Computed properties of WRu5Si4 (P4/mmm)

The starting structure is a calculated one from the Alexandria database (agm006033584).

How was it computed?
We optimised the atoms and lattice with plane-wave r2SCAN in our DFT code, keeping the symmetry. For comparison we relaxed it with PBEsol (our DFT code), the machine-learned potential MACE-MPA-0 and the hybrid HSE06 (our DFT code).

Computing times, on virtual CPUs of a shared AMD EPYC server
Method | k-points | One run
r2SCAN (our DFT code) | 11×11×2 | 54 s on 1 CPU
r2SCAN (VASP) | 11×11×2 | not given
PBEsol (our DFT code) | 11×11×2 | 34 s on 1 CPU
r2SCAN+SOC (our DFT code) | 11×11×2 | 92 s on 4 CPUs
HSE06 (our DFT code) | 10×10×2 | 89 s on 4 CPUs
MACE-MPA-0 | n/a | under 1 s on 1 CPU
PBEsol+DMFT (w2dynamics) | 12×12×2 | not given
One run is the wall time to compute the 10-atom cell from scratch, at fixed geometry with those k-points, plus any analysis of its bands, orbitals and charges, which differs between methods. DMFT's k-points and times are for primitive cells, which can have fewer atoms, and one run covers its bands and all the iterations of its loop.

HSE06 tends to make a metal's bands too wide and its moments too large, so a GGA is often nearer to measurement. The density of states is a broadened average over interpolated bands, and can be 20% or more from the value at the Fermi level itself.

Where are the atoms?
Tetragonal, P4/mmm (No. 123), with a = 2.882 Å, c = 15.397 Å
Si 2g (0, 0, 0.2104), 2g (0, 0, 0.4039)
Ru 1d (1/2, 1/2, 1/2), 2h (1/2, 1/2, 0.1226), 2h (1/2, 1/2, 0.3113)
W 1a (0, 0, 0)

What does the calculation predict?
Method | Formation energy (eV/atom) | Bulk modulus (GPa) | Density of states within 0.4 eV of E_F (states/eV per atom) | Shear modulus (GPa)
r2SCAN | −0.546 | n/a | 0.24 | n/a
PBEsol | −0.595 | 290 | 0.28 | 124
MACE-MPA-0 | −0.532 | 314 | n/a | 132
HSE06 | −0.699 | 306 | 0.21 | n/a

With 15×15×3 k-points in place of 11×11×2, r2SCAN gives a density of states within 0.4 eV of E_F of 0.28 states/eV per atom.

What is known of its stability?
At 0 K, PBEsol finds no imaginary vibration at the zone centre.